Relaxed structures: VC

One point defect at a time was put into VC: C vacancy; O interstitial; H interstitial. The perfect cell has 32 atoms. Its lattice was held, and the atoms relaxed.

A neutral C vacancy in VC (Fm-3m), 32-atom cell, relaxed in PBEsol (Quantum ESPRESSO):
{"group": "Im-3m", "cell": {"a": 8.232}, "sites": [["C", "6b", 0, 0, 0.5], ["C", "24h", 0, 0.2478, 0.2478], ["V", "8c", 0.25, 0.25, 0.25], ["V", "12d", 0, 0.25, 0.5], ["V", "12e", 0, 0, 0.2664]]}

A neutral O interstitial in VC (Fm-3m), 32-atom cell, relaxed in PBEsol (Quantum ESPRESSO):
{"group": "R3m", "cell": {"a": 11.641, "c": 7.129}, "sites": [["C", "3a", 0, 0, 0.3081], ["C", "9b", 0.0013, 0.5007, 0.2471], ["C", "9b", 0.0847, 0.1694, 0.9097], ["C", "9b", 0.1694, 0.0847, 0.5844], ["C", "18c", 0.0862, 0.4186, 0.9151], ["O", "3a", 0, 0, 0.128], ["V", "3a", 0, 0, 0.7471], ["V", "9b", 0.0041, 0.502, 0.7462], ["V", "9b", 0.0865, 0.1729, 0.435], ["V", "9b", 0.1867, 0.0933, 0.0697], ["V", "18c", 0.0836, 0.4153, 0.4105]]}

A neutral H interstitial in VC (Fm-3m), 32-atom cell, relaxed in PBEsol (Quantum ESPRESSO):
{"group": "R3m", "cell": {"a": 11.641, "c": 7.129}, "sites": [["C", "3a", 0, 0, 0.2604], ["C", "9b", 0.0024, 0.5012, 0.2545], ["C", "9b", 0.083, 0.166, 0.9226], ["C", "9b", 0.1663, 0.0832, 0.5872], ["C", "18c", 0.0831, 0.4159, 0.9215], ["H", "3a", 0, 0, 0.0972], ["V", "3a", 0, 0, 0.7528], ["V", "9b", 0.0006, 0.5003, 0.7549], ["V", "9b", 0.0851, 0.1702, 0.4262], ["V", "9b", 0.1813, 0.0906, 0.0856], ["V", "18c", 0.084, 0.4158, 0.4196]]}
